Orthorhombic Rh2Sn3Pb from first principles

Rh2Sn3Pb was modelled from RhSn2 (I4/mcm) by replacing 25% of the Sn by Pb in an ordered pattern.

Method
Structure relaxed by r2SCAN in our DFT code. Relaxed separately: the hybrid HSE06 (our DFT code) and PBEsol (our DFT code).

Computing times, on virtual CPUs of a shared AMD EPYC server
Method | k-points | One run
r2SCAN (our DFT code) | 8×8×8 | 1.9 min on 1 CPU
PBEsol (our DFT code) | 8×8×8 | 79 s on 1 CPU
rMS-RPBEl (VASP) | 8×8×8 | not given
r2SCAN+rVV10 (our DFT code) | 8×8×8 | 84 s on 1 CPU
HSE06 (our DFT code) | 7×7×7 | 1.7 min on 6 CPUs
HSE12 (our DFT code) | 7×7×7 | 93 s on 6 CPUs
PBEsol+DMFT (w2dynamics) | 8×8×8 | not given
One run is the wall time to compute the 6-atom cell from scratch, at fixed geometry with those k-points, plus any analysis of its bands, orbitals and charges, which differs between methods. DMFT's k-points and times are for primitive cells, which can have fewer atoms, and one run covers its bands and all the iterations of its loop.

HSE06 tends to make a metal's bands too wide and its moments too large, so a GGA is often nearer to measurement. The density of states is a broadened average over interpolated bands, and can be 20% or more from the value at the Fermi level itself.

Structure
The crystal is orthorhombic (Fmm2). Its primitive cell in fractional coordinates:
a, b, c = 6.498, 5.39, 5.465 Å; α, β, γ = 73.54°, 52.7°, 53.77°
Rh 0.7444 0.2444 0.2556
Rh 0.2444 0.7444 0.7556
Pb 0.8432 0.3432 0.6568
Sn 0.1723 0.6723 0.3277
Sn 0.6608 0.8349 0.1651
Sn 0.3349 0.1608 0.8392

Properties
Formation energy (eV/atom): r2SCAN gives −0.285, HSE06 gives −0.423, PBEsol gives −0.356
Volume per atom (Å³): r2SCAN gives 20.33, HSE06 gives 20.00, PBEsol gives 19.93
Bulk modulus (GPa): r2SCAN gives 113, HSE06 gives 118, PBEsol gives 118
Density of states at E_F (states/eV per atom): r2SCAN gives 0.40, HSE06 gives 0.32, PBEsol gives 0.42
Shear modulus (GPa): r2SCAN gives 48, HSE06 gives 49, PBEsol gives 51
Debye temperature from elasticity (K): r2SCAN gives 262, HSE06 gives 264, PBEsol gives 269

It has no band gap in r2SCAN, and the states at the Fermi level are mainly Rh d and Sn p. It has none in HSE06 or HSE12 either. Dynamical mean-field theory (PBEsol+DMFT in w2dynamics; U = 4.5 eV and J = 0.67 eV on Rh d) describes the paramagnet at 600 K. Such results depend on U and J. The paramagnet is a Fermi liquid. It has a mass enhancement of 1.1 and no large unscreened d moment.

Stability
At 0 K, PBEsol finds no imaginary vibration at the zone centre, though the machine-learned potential PET-OMat-S finds a vibration that is very soft or unstable.